Trigonal V4Co6BGe6 from first principles

The starting structure is that of V10BSi6 (P-31m), with the V on one of its sites replaced by Co, and Si replaced by Ge.

VASP relaxed the atoms and the lattice in PBE, with PBE PAW potentials (B, V_pv, Co, Ge_d), a 520 eV cutoff, Gaussian smearing of 0.1 eV and 4×4×6 k-points along the computed cell's own vectors. The spins are collinear and spin–orbit coupling is left out, so no moment has an orbital part. An atom's moment is the part within a sphere round it, so the atoms' moments needn't add up to the cell's. In a test, such moments on V to Ni lay typically 0.2 to 0.4 μB from measured ordered moments. In a test, a search of spin orders like the one below ended with antiparallel spins for three in four known antiferromagnets, and with parallel ones for seven in eight ferromagnets.

Computing times, on virtual CPUs of a shared Intel Xeon server
Method | k-points | Work | Runs | Total CPU time
PBE (VASP) | 4×4×6 | 1 cell of 17 atoms, relaxed | 5 | 3 h
A total includes any relaxation, mostly from another method's geometry, and further runs for band edges, spin states, other properties or references, whose cells and meshes can differ.

The PBE formation energy is against the pure elements, each relaxed by the same method, and has no fitted corrections. In a test on known compounds, such values lay typically 0.05 eV per atom from measured enthalpies, and over 0.18 in one case of ten. It doesn't show whether the crystal is stable against other compounds.

Net spin moment of the 17-atom cell: PBE gives 2.94 μB
Formation energy: PBE gives −0.152 eV/atom
Volume: PBE gives 12.79 Å³ per atom

In PBE the state given has antiparallel spins that don't cancel, and no gap or one of under 0.1 eV. Its spins started with sizes of 2.5 μB on V and 2.5 μB on Co. The crystal was first relaxed from a start with parallel spins, and two other patterns of signs were then tried at that geometry. The first state is the one given. The nearest other had antiparallel spins that cancel, and lay 14 meV per atom of Co or V above it. An order that wasn't tried may lie lower. The relaxation kept the symmetry of the atoms and their starting spins. Any distortions of under 0.02 Å were then averaged out.

The crystal is trigonal, P-31m (No. 162), with a = 7.075 Å, c = 5.016 Å. These and the sites are of the conventional cell, and the computed one has 17 atoms.

Element | Site | Position | Spin moment in PBE (μB)
B | 1b | 0, 0, 1/2 | −0.04
V | 2d | 1/3, 2/3, 1/2 | 0.89
V | 2c | 1/3, 2/3, 0 | −0.60
Co | 6k | 0, 0.2646, 0.6993 | 0.41
Ge | 6k | 0, 0.3734, 0.2330 | 0.00